Relaxed structures: In3GaP4

Biaxial strain was applied to In3GaP4 in the (100) plane. Positive strain is tensile. Indices refer to the conventional cell of the ordered crystal (Cm). On the hexagonal axes of the simpler crystal in which Ga and In aren't told apart, (100) is of the type {0001}. The atoms and the rest of the lattice relaxed, so that the only stress is the imposed one.

In3GaP4 (Cm), -1% biaxial strain in the (100) plane, relaxed in PBE (VASP):
{"group": "Cm", "cell": {"a": 15.343, "b": 4.082, "c": 7.078, "beta": 117.32}, "sites": [["Ga", "2a", 0.2495, 0.5, 0.413], ["In", "2a", 0.003, 0, 0.336], ["In", "2a", 0.2494, 0, 0.9185], ["In", "2a", 0.4947, 0, 0.8289], ["P", "2a", 0.0626, 0, 0.7323], ["P", "2a", 0.0718, 0.5, 0.2351], ["P", "2a", 0.3052, 0, 0.6252], ["P", "2a", 0.3138, 0.5, 0.1609]]}

In3GaP4 (Cm), -0.5% biaxial strain in the (100) plane, relaxed in PBE (VASP):
{"group": "Cm", "cell": {"a": 15.331, "b": 4.102, "c": 7.113, "beta": 117.5}, "sites": [["Ga", "2a", 0.2495, 0.5, 0.4131], ["In", "2a", 0.0032, 0, 0.3365], ["In", "2a", 0.2499, 0, 0.9189], ["In", "2a", 0.4951, 0, 0.8292], ["P", "2a", 0.0624, 0, 0.732], ["P", "2a", 0.0714, 0.5, 0.2347], ["P", "2a", 0.3051, 0, 0.6251], ["P", "2a", 0.3134, 0.5, 0.1606]]}

In3GaP4 (Cm), +0.5% biaxial strain in the (100) plane, relaxed in PBE (VASP):
{"group": "Cm", "cell": {"a": 15.306, "b": 4.143, "c": 7.185, "beta": 117.84}, "sites": [["Ga", "2a", 0.2496, 0.5, 0.4132], ["In", "2a", 0.0037, 0, 0.3373], ["In", "2a", 0.2507, 0, 0.9195], ["In", "2a", 0.496, 0, 0.8297], ["P", "2a", 0.0619, 0, 0.7314], ["P", "2a", 0.0705, 0.5, 0.2341], ["P", "2a", 0.3048, 0, 0.6247], ["P", "2a", 0.3128, 0.5, 0.16]]}

In3GaP4 (Cm), +1% biaxial strain in the (100) plane, relaxed in PBE (VASP):
{"group": "Cm", "cell": {"a": 15.295, "b": 4.164, "c": 7.221, "beta": 118.02}, "sites": [["Ga", "2a", 0.2497, 0.5, 0.4133], ["In", "2a", 0.004, 0, 0.3378], ["In", "2a", 0.251, 0, 0.9199], ["In", "2a", 0.4964, 0, 0.8299], ["P", "2a", 0.0617, 0, 0.7311], ["P", "2a", 0.0701, 0.5, 0.2338], ["P", "2a", 0.3046, 0, 0.6246], ["P", "2a", 0.3125, 0.5, 0.1597]]}

In3GaP4 (Cm), +1% biaxial strain in the (100) plane, other dimensions held, relaxed in PBE (VASP):
{"group": "Cm", "cell": {"a": 15.351, "b": 4.164, "c": 7.221, "beta": 117.91}, "sites": [["Ga", "2a", 0.2496, 0.5, 0.4132], ["In", "2a", 0.0038, 0, 0.3375], ["In", "2a", 0.2507, 0, 0.9196], ["In", "2a", 0.4963, 0, 0.8298], ["P", "2a", 0.0618, 0, 0.7312], ["P", "2a", 0.0703, 0.5, 0.234], ["P", "2a", 0.3048, 0, 0.6248], ["P", "2a", 0.3126, 0.5, 0.1598]]}
